Relaxed structures: Sc5Al3N8

The amount of C in Sc5Al3N8 was varied, by putting it in place of one N atom (site 5 of 5) in cells of 64, 32 and 16 atoms. In each cell the atoms and the lattice relaxed.

Sc5Al3N8 (Pmmm), relaxed in r2SCAN:
{"group": "Pmmm", "cell": {"a": 3.044, "b": 4.399, "c": 12.245}, "sites": [["Al", "1a", 0, 0, 0], ["Al", "2t", 0.5, 0.5, 0.1159], ["N", "1e", 0, 0.5, 0], ["N", "1g", 0, 0.5, 0.5], ["N", "2r", 0, 0.5, 0.2331], ["N", "2s", 0.5, 0, 0.1105], ["N", "2s", 0.5, 0, 0.3689], ["Sc", "1c", 0, 0, 0.5], ["Sc", "2q", 0, 0, 0.2367], ["Sc", "2t", 0.5, 0.5, 0.3677]]}

C substituting for N (site 5 of 5) in Sc5Al3N8 (Pmmm), 3.12% C, relaxed in r2SCAN:
{"group": "Fmmm", "cell": {"a": 8.801, "b": 12.185, "c": 24.56}, "sites": [["Al", "8d", 0.25, 0, 0.25], ["Al", "8f", 0.25, 0.25, 0.25], ["Al", "16m", 0, 0.1247, 0.3077], ["Al", "16m", 0, 0.1249, 0.1921], ["C", "4b", 0, 0, 0.5], ["N", "4a", 0, 0, 0], ["N", "8c", 0, 0.25, 0.25], ["N", "8h", 0, 0.2484, 0], ["N", "8i", 0, 0, 0.1337], ["N", "8i", 0, 0, 0.2497], ["N", "8i", 0, 0, 0.3656], ["N", "16m", 0, 0.2495, 0.134], ["N", "32p", 0.249, 0.1253, 0.0659], ["N", "32p", 0.2499, 0.125, 0.3051], ["Sc", "8e", 0.25, 0.25, 0], ["Sc", "8g", 0.2485, 0, 0], ["Sc", "16j", 0.25, 0.25, 0.1319], ["Sc", "16m", 0, 0.1253, 0.0663], ["Sc", "16m", 0, 0.1257, 0.4333], ["Sc", "16n", 0.2499, 0, 0.3684]]}

C substituting for N (site 5 of 5) in Sc5Al3N8 (Pmmm), 6.25% C, relaxed in r2SCAN:
{"group": "Fmmm", "cell": {"a": 6.077, "b": 8.847, "c": 24.6}, "sites": [["Al", "8c", 0, 0.25, 0.25], ["Al", "16n", 0.2497, 0, 0.3075], ["C", "4b", 0, 0, 0.5], ["N", "4a", 0, 0, 0], ["N", "8i", 0, 0, 0.1343], ["N", "8i", 0, 0, 0.2498], ["N", "8i", 0, 0, 0.3652], ["N", "16j", 0.25, 0.25, 0.0666], ["N", "16j", 0.25, 0.25, 0.1952], ["Sc", "8h", 0, 0.2474, 0], ["Sc", "16m", 0, 0.2496, 0.3683], ["Sc", "16n", 0.2497, 0, 0.0675]]}

C substituting for N (site 5 of 5) in Sc5Al3N8 (Pmmm), 12.5% C, relaxed in r2SCAN:
16
Lattice="3.0349 0 0 0 4.4283 0 0 0 12.3878" pbc="T T T"
Al 0 0 0
N 0 2.214 0
N 1.517 0 1.35
Al 1.517 2.214 1.412
N 0 2.214 2.835
Sc 0 0 2.914
N 1.517 0 4.524
Sc 1.517 2.214 4.466
Sc 0 0 6.194
C 0 2.214 6.194
N 1.517 0 7.864
Sc 1.517 2.214 7.922
Sc 0 0 9.474
N 0 2.214 9.553
N 1.517 0 11.037
Al 1.517 2.214 10.976
